Relaxed structures from a DFT study of interstitial Ar in NbO2 (I41/a)

They can include metastable forms and reference structures, such as a clean host or a free molecule. Learned potentials proposed many of the starting structures, and made any amorphous part.

A periodic cell (ArNb32O64, charge -2), relaxed in DD-RSH-CAM:
97
Lattice="-6.8629 -6.8629 -2.9952 -6.8629 6.8629 -2.9952 0 0 -11.981" pbc="T T T"
Nb -11.891 -1.787 -16.715
O -11.984 0.179 -16.413
Nb -8.706 -2.121 -15.015
O -10.574 -1.784 -14.979
O -10.148 1.593 -14.903
Nb -8.543 -5.046 -13.691
Nb -5.164 -1.545 -13.701
Nb -8.616 1.267 -13.709
Ar -7.494 3.399 -13.611
O -8.534 -0.645 -13.475
O -12.016 0.309 -13.465
O -5.153 0.338 -13.465
O -5.019 3.137 -13.497
O -5.113 -3.598 -13.408
O -8.548 -3.095 -13.262
Nb -11.994 -1.584 -13.269
O -3.813 -1.506 -12.198
Nb -5.274 -5.132 -12.128
Nb -1.768 -1.578 -12.092
O -10.456 -1.717 -11.962
O -6.442 -1.719 -11.959
O -7.153 1.509 -11.952
O -9.979 1.615 -12.028
O -3.273 1.688 -12.014
O -7.186 -5.126 -11.924
O -6.623 5.243 -11.909
Nb -8.304 -1.691 -11.786
Nb -11.864 1.721 -11.797
Nb -5.231 1.681 -11.798
O -8.598 3.67 -10.681
O -5.117 -3.742 -10.47
O -8.553 -3.112 -10.482
Nb -4.656 -1.879 -10.469
O -8.567 -0.249 -10.495
O -1.678 -0.161 -10.491
O -5.058 0.18 -10.46
O -5.177 3.233 -10.529
O -2.741 -2.406 -10.406
O -12.016 0.2 -10.425
Nb -8.568 -5.068 -10.283
Nb -8.562 1.76 -10.318
O -6.424 -1.722 -9.224
Nb -4.989 1.723 -9.147
O -7.051 -5.185 -9.014
O -10.539 -1.706 -8.968
O -10.097 1.778 -8.99
O -7.051 1.798 -8.972
O -3.109 1.764 -8.955
O -6.657 5.112 -8.976
Nb -1.636 -1.553 -8.87
Nb -8.478 -1.677 -8.837
O -3.953 -1.498 -8.732
Nb -8.586 1.872 -7.653
Nb -5.1 5.025 -7.645
O -5.213 -3.594 -7.492
O -8.521 -3.271 -7.511
Nb -5.535 -1.536 -7.517
O -1.778 -0.18 -7.466
O -8.577 -0.068 -7.489
O -11.946 0.367 -7.494
O -5.29 0.362 -7.465
Nb -11.937 -1.541 -7.415
O -5.133 3.113 -7.45
O -8.589 3.821 -7.443
Nb -8.409 -1.678 -6.279
Nb -5.284 -5.122 -6.149
O -10.44 -1.704 -6.101
Nb -1.908 -1.737 -6.106
O -7.183 -5.152 -5.979
O -3.773 -1.745 -6.047
O -7.203 1.735 -5.956
O -3.238 1.732 -6.014
O -9.957 1.76 -5.97
O -6.504 5.155 -5.985
O -6.489 -1.724 -5.833
Nb -11.859 1.742 -5.798
Nb -5.307 1.733 -5.815
Nb -8.431 5.138 -5.77
O -8.564 -3.077 -4.747
O -8.61 -0.483 -4.555
O -5.056 0.16 -4.619
Nb -1.725 1.588 -4.625
O -5.085 -3.751 -4.511
O -1.708 -0.369 -4.532
O -5.183 3.226 -4.451
O -8.503 3.681 -4.367
Nb -8.563 -4.978 -4.282
Nb -5.108 -1.839 -4.298
Nb -8.582 1.478 -4.263
Nb -5.019 1.664 -3.164
O -6.962 -5.087 -3.063
O -6.594 5.296 -3.059
O -6.683 -1.814 -3.04
O -3.586 -1.71 -2.98
O -6.959 1.376 -3.042
O -3.067 1.656 -2.998
O -1.65 -0.171 -1.497
